Relaxed structures: Cr2O3

In Cr2O3, every O atom was replaced by S or Se. Each began in the structure of Cr2O3, and the atoms and the lattice relaxed within its symmetry.

Cr2O3 (R-3c), spin-polarized, not the ground state, relaxed in r2SCAN:
{"group": "R-3c", "cell": {"a": 4.996, "c": 13.519}, "sites": [["Cr", "12c", 0, 0, 0.1503], ["O", "18e", 0, 0.3017, 0.75]]}

Cr2O3 (R-3c), spin-polarized, not the ground state, relaxed in LC-ωPBE:
{"group": "R-3c", "cell": {"a": 4.975, "c": 13.462}, "sites": [["Cr", "12c", 0, 0, 0.1507], ["O", "18e", 0, 0.3012, 0.75]]}

Cr2S3 (R-3c), spin-polarized, relaxed in r2SCAN:
{"group": "R-3c", "cell": {"a": 6.037, "c": 16.261}, "sites": [["Cr", "12c", 0, 0, 0.1536], ["S", "18e", 0, 0.3066, 0.25]]}

Cr2S3 (R-3c), spin-polarized, relaxed in PBEsol:
{"group": "R-3c", "cell": {"a": 5.947, "c": 15.957}, "sites": [["Cr", "12c", 0, 0, 0.153], ["S", "18e", 0, 0.307, 0.75]]}

Cr2S3 (R-3c), spin-polarized, relaxed in LC-ωPBE:
{"group": "R-3c", "cell": {"a": 5.993, "c": 16.078}, "sites": [["Cr", "12c", 0, 0, 0.1535], ["S", "18e", 0, 0.3045, 0.25]]}

Cr2Se3 (R-3c), spin-polarized, relaxed in r2SCAN:
{"group": "R-3c", "cell": {"a": 6.369, "c": 17.116}, "sites": [["Cr", "12c", 0, 0, 0.1542], ["Se", "18e", 0, 0.3079, 0.25]]}

Cr2Se3 (R-3c), spin-polarized, relaxed in PBEsol:
{"group": "R-3c", "cell": {"a": 6.277, "c": 16.782}, "sites": [["Cr", "12c", 0, 0, 0.1539], ["Se", "18e", 0, 0.3089, 0.75]]}
